Computed properties of Mn3Ag11 (C2/m)

Mn3Ag11 was modelled from Mn3Au11 (C2/m) by replacing Au by Ag.

PBEsol: plane-wave DFT (VASP), gave the structure
SevenNet-l3i5: machine-learned potential, relaxed for itself

Computing times, on virtual CPUs of a shared Intel Xeon server
Method | k-points | One run
PBEsol (VASP) | 8×8×2 | not given
SevenNet-l3i5 | n/a | under 1 s on 1 CPU
PBEsol+DMFT (w2dynamics) | 10×10×4 | 14 min on 16 CPUs
One run is the wall time to compute the 14-atom cell from scratch, at fixed geometry with those k-points, plus any analysis of its bands, orbitals and charges, which differs between methods. DMFT's k-points and times are for primitive cells, which can have fewer atoms, and one run covers its bands and all the iterations of its loop.

The formation energy's elemental references include antiferromagnetic fcc Mn. The density of states is a broadened average over interpolated bands, and can be 20% or more from the value at the Fermi level itself. The spins were started parallel, and another order may lie lower.

The crystal is monoclinic (C2/m). Its primitive cell in POSCAR format:
Mn3Ag11
1.0
4.5211 -1.9863 0.0018
4.5211 1.9863 0.0018
-1.698 0 12.5736
Mn Ag
3 11
Direct
0 0 0
0.4294 0.4294 0.643
0.5706 0.5706 0.357
0 0 0.5
0.1399 0.1399 0.2156
0.8601 0.8601 0.7844
0.1431 0.1431 0.7125
0.8569 0.8569 0.2875
0.2853 0.2853 0.429
0.7147 0.7147 0.571
0.2871 0.2871 0.9298
0.7129 0.7129 0.0702
0.4299 0.4299 0.1425
0.5701 0.5701 0.8575

Formation energy (eV/atom): PBEsol gives 0.142, SevenNet-l3i5 gives 0.118
Spin moment per atom (μB): PBEsol gives 0.88
Volume per atom (Å³): PBEsol gives 16.13, SevenNet-l3i5 gives 17.47
Bulk modulus (GPa): SevenNet-l3i5 gives 102
Density of states within 0.4 eV of E_F (states/eV per atom): PBEsol gives 0.36

It has no band gap in PBEsol, and the states at the Fermi level are mainly Mn d, Ag p and Ag d. Dynamical mean-field theory (PBEsol+DMFT in w2dynamics; U = 6 eV and J = 0.76 eV on Mn d) describes the paramagnet at 600 K. Such results depend on U and J. The paramagnet is a metal whose carriers scatter strongly off the large moments of Mn, so no mass enhancement is given. It has unscreened d moments of up to 3.8 μB.

At 0 K, SevenNet-l3i5 finds no imaginary vibration in a supercell of 56 atoms. In PBEsol it is unstable against its elements.